Relaxed structures: Cr2VWMn4

Biaxial strain was applied to Cr2VWMn4 in the (0001) plane. Positive strain is tensile. Indices refer to the conventional cell of the ordered crystal (R-3m). On the cubic axes of the simpler crystal in which V and W aren't told apart, (0001) is of the type {111}. The atoms and the rest of the lattice relaxed, so that the only stress is the imposed one.

Cr2VWMn4 (R-3m), +0.75% biaxial strain in the (0001) plane, relaxed in PBEsol (Quantum ESPRESSO):
{"group": "R-3m", "cell": {"a": 4.051, "c": 19.61}, "sites": [["Cr", "6c", 0, 0, 0.2484], ["Mn", "6c", 0, 0, 0.1274], ["Mn", "6c", 0, 0, 0.3779], ["V", "3b", 0, 0, 0.5], ["W", "3a", 0, 0, 0]]}

Cr2VWMn4 (R-3m), +1.5% biaxial strain in the (0001) plane, relaxed in PBEsol (Quantum ESPRESSO):
{"group": "R-3m", "cell": {"a": 4.081, "c": 19.475}, "sites": [["Cr", "6c", 0, 0, 0.2481], ["Mn", "6c", 0, 0, 0.1273], ["Mn", "6c", 0, 0, 0.3771], ["V", "3b", 0, 0, 0.5], ["W", "3a", 0, 0, 0]]}

Cr2VWMn4 (R-3m), +2.25% biaxial strain in the (0001) plane, relaxed in PBEsol (Quantum ESPRESSO):
{"group": "R-3m", "cell": {"a": 4.111, "c": 19.34}, "sites": [["Cr", "6c", 0, 0, 0.248], ["Mn", "6c", 0, 0, 0.1273], ["Mn", "6c", 0, 0, 0.3767], ["V", "3b", 0, 0, 0.5], ["W", "3a", 0, 0, 0]]}

Cr2VWMn4 (R-3m), +2.25% biaxial strain in the (0001) plane, other dimensions held, relaxed in PBEsol (Quantum ESPRESSO):
{"group": "R-3m", "cell": {"a": 4.111, "c": 19.763}, "sites": [["Cr", "6c", 0, 0, 0.2475], ["Mn", "6c", 0, 0, 0.1269], ["Mn", "6c", 0, 0, 0.3767], ["V", "3b", 0, 0, 0.5], ["W", "3a", 0, 0, 0]]}
